ScCuHfSe4 (Imma)

The starting structure is a calculated one from the Alexandria database (agm005062788).

VASP relaxed the cell in r2SCAN, with PBE PAW potentials (Sc_sv, Cu, Se, Hf_pv), a 520 eV cutoff, Gaussian smearing of 0.02 eV. That geometry also served for the hybrid HSE06 (VASP). A copy was also relaxed with PBEsol (VASP) and the machine-learned potential MACE-MPA-0+D3(BJ).

Computing times, on virtual CPUs of a shared Intel Xeon server
Method | k-points | One run
r2SCAN (VASP) | 5×5×5 | not given
r2SCAN (GPAW) | 5×5×5 | 37 min on 8 CPUs
PBEsol (VASP) | 5×5×5 | not given
SCAN+rVV10 (VASP) | 5×5×5 | not given
HSE06 (VASP) | 3×3×3 | not given
PBEsol0 (VASP) | 2×2×2 | not given
MACE-MPA-0+D3(BJ) | n/a | under 1 s on 1 CPU
One run is the wall time to compute the 14-atom cell from scratch, at fixed geometry with those k-points, plus any analysis of its bands, orbitals and charges, which differs between methods. Semilocal runs correct the energies, forces and stresses of PBEsol0 (VASP) for a coarse k-mesh, and a single run's time leaves them out.

data_ScCuHfSe4
_symmetry_space_group_name_H-M 'Imma'
_symmetry_Int_Tables_number 74
_cell_length_a 7.686
_cell_length_b 7.71
_cell_length_c 10.908
_cell_angle_alpha 90
_cell_angle_beta 90
_cell_angle_gamma 90
loop_
_atom_site_label
_atom_site_fract_x
_atom_site_fract_y
_atom_site_fract_z
Sc1 0 0 0
Cu1 0 0.25 0.6203
Se1 0 0.0073 0.2495
Se2 0.2448 0.25 0.0067
Hf1 0.25 0.25 0.25

Hf has 6 Se at 2.65 to 2.68 Å; Sc has 6 Se at 2.69 to 2.72 Å; Cu has 4 Se at 2.40 to 2.44 Å.

Band gap (eV): r2SCAN gives 0.03, HSE06 gives 0.60, PBEsol gives 0.00
Formation energy (eV/atom): r2SCAN gives −1.426, PBEsol gives −1.211, MACE-MPA-0+D3(BJ) gives −1.238
Volume per atom (Å³): r2SCAN gives 23.08, PBEsol gives 22.39, MACE-MPA-0+D3(BJ) gives 22.51
Bulk modulus (GPa): MACE-MPA-0+D3(BJ) gives 70

The r2SCAN gap is so narrow that the bands may be crossed or inverted. The hybrid PBEsol0 in the program VASP disagrees on the band gap, giving 1.20 eV.

At 0 K, MACE-MPA-0+D3(BJ) finds no imaginary vibration at the zone centre.